Relaxed structures: AuGaSe2

In AuGaSe2, a fraction x of the Au atoms was replaced by Ag. Every composition used one cell of 8 atoms with 2 of these sites, and the atoms and the lattice relaxed.

AuGaSe2 (P42/m), relaxed in WC (Quantum ESPRESSO):
{"group": "P4_2/m", "cell": {"a": 6.043, "c": 6.381}, "sites": [["Au", "2c", 0, 0.5, 0], ["Ga", "2e", 0, 0, 0.25], ["Se", "4j", 0.1845, 0.7526, 0.5]]}

AuGaSe2 (P42/m), relaxed in r2SCAN+D3(BJ)+SOC (our DFT code):
{"group": "P4_2/m", "cell": {"a": 5.975, "c": 6.387}, "sites": [["Au", "2c", 0, 0.5, 0], ["Ga", "2e", 0, 0, 0.25], ["Se", "4j", 0.1833, 0.7488, 0.5]]}

AuGaSe2 (P42/m), relaxed in PBEsol+D3 (SIESTA):
{"group": "P4_2/m", "cell": {"a": 5.821, "c": 6.321}, "sites": [["Au", "2c", 0, 0.5, 0], ["Ga", "2e", 0, 0, 0.25], ["Se", "4j", 0.1782, 0.726, 0.5]]}

AgAuGa2Se4 (P2/m), relaxed in PBEsol (our DFT code):
{"group": "P2/m", "cell": {"a": 6.084, "b": 6.323, "c": 6.119, "beta": 91.64}, "sites": [["Ag", "1d", 0.5, 0, 0], ["Au", "1f", 0, 0.5, 0.5], ["Ga", "2i", 0, 0.2483, 0], ["Se", "2m", 0.1869, 0, 0.2464], ["Se", "2n", 0.2426, 0.5, 0.8189]]}

AgAuGa2Se4 (P2/m), relaxed in WC (Quantum ESPRESSO):
{"group": "P2/m", "cell": {"a": 6.085, "b": 6.326, "c": 6.117, "beta": 91.56}, "sites": [["Ag", "1d", 0.5, 0, 0], ["Au", "1f", 0, 0.5, 0.5], ["Ga", "2i", 0, 0.2483, 0], ["Se", "2m", 0.186, 0, 0.2474], ["Se", "2n", 0.2439, 0.5, 0.8194]]}

AgAuGa2Se4 (P2/m), relaxed in r2SCAN+D3(BJ)+SOC (our DFT code):
{"group": "P2/m", "cell": {"a": 6.026, "b": 6.309, "c": 6.061, "beta": 92.09}, "sites": [["Ag", "1d", 0.5, 0, 0], ["Au", "1f", 0, 0.5, 0.5], ["Ga", "2i", 0, 0.248, 0], ["Se", "2m", 0.1846, 0, 0.2528], ["Se", "2n", 0.2474, 0.5, 0.8222]]}

AgAuGa2Se4 (P2/m), relaxed in PBEsol+D3 (SIESTA):
{"group": "P2/m", "cell": {"a": 5.885, "b": 6.256, "c": 5.926, "beta": 91.29}, "sites": [["Ag", "1d", 0.5, 0, 0], ["Au", "1f", 0, 0.5, 0.5], ["Ga", "2i", 0, 0.2489, 0], ["Se", "2m", 0.1807, 0, 0.2706], ["Se", "2n", 0.2691, 0.5, 0.8237]]}

AgGaSe2 (P42/m), relaxed in r2SCAN (our DFT code):
{"group": "P4_2/m", "cell": {"a": 6.31, "c": 6.271}, "sites": [["Ag", "2c", 0, 0.5, 0], ["Ga", "2e", 0, 0, 0.25], ["Se", "4j", 0.1812, 0.7661, 0.5]]}

AgGaSe2 (P42/m), relaxed in WC (Quantum ESPRESSO):
{"group": "P4_2/m", "cell": {"a": 6.158, "c": 6.265}, "sites": [["Ag", "2c", 0, 0.5, 0], ["Ga", "2e", 0, 0, 0.25], ["Se", "4j", 0.182, 0.7558, 0.5]]}

AgGaSe2 (P42/m), relaxed in r2SCAN+D3(BJ)+SOC (our DFT code):
{"group": "P4_2/m", "cell": {"a": 6.112, "c": 6.22}, "sites": [["Ag", "2c", 0, 0.5, 0], ["Ga", "2e", 0, 0, 0.25], ["Se", "4j", 0.1788, 0.7506, 0.5]]}

AgGaSe2 (P42/m), relaxed in PBEsol+D3 (SIESTA):
{"group": "P4_2/m", "cell": {"a": 5.996, "c": 6.18}, "sites": [["Ag", "2c", 0, 0.5, 0], ["Ga", "2e", 0, 0, 0.25], ["Se", "4j", 0.1786, 0.7344, 0.5]]}
